Relaxed structures: MoReS4

Sheets with different numbers of (100) layers were taken from layered MoReS4, stacked as in the bulk. Indices refer to the conventional cell of the ordered crystal (Pmma). On the hexagonal axes of the simpler crystal in which Mo and Re aren't told apart, (100) is of the type {0001}. Each sheet stands free in vacuum, and its atoms and in-plane lattice relaxed.

MoReS4 (Pmma), relaxed in vdW-DF2 (SIESTA):
{"group": "Pmma", "cell": {"a": 12.675, "b": 3.346, "c": 5.774}, "sites": [["Mo", "2e", 0.25, 0, 0.3229], ["Re", "2f", 0.25, 0.5, 0.8481], ["S", "4i", 0.1306, 0, 0.6718], ["S", "4j", 0.1245, 0.5, 0.1682]]}

A sheet of MoReS4 (Pmma), 1 layer, relaxed in vdW-DF2 (SIESTA):
6
Lattice="5.7762 0 0 0 3.3474 0 0 0 16.2767" pbc="T T F"
S 3.873 0 6.627
S 0.96 1.674 6.553
Mo 1.86 0 8.138
Re 4.885 1.674 8.138
S 3.873 0 9.649
S 0.96 1.674 9.724

A sheet of MoReS4 (Pmma), 2 layers, relaxed in vdW-DF2 (SIESTA):
12
Lattice="5.7764 0 0 0 3.3457 0 0 0 22.3061" pbc="T T F"
S 0.965 1.673 6.4
S 3.879 0 6.478
Mo 1.863 0 7.987
Re 4.893 1.673 7.99
S 3.876 0 9.502
S 0.968 1.673 9.575
S 4.809 1.673 12.731
S 1.901 0 12.804
Mo 3.914 0 14.319
Re 0.883 1.673 14.316
S 1.898 0 15.828
S 4.812 1.673 15.907
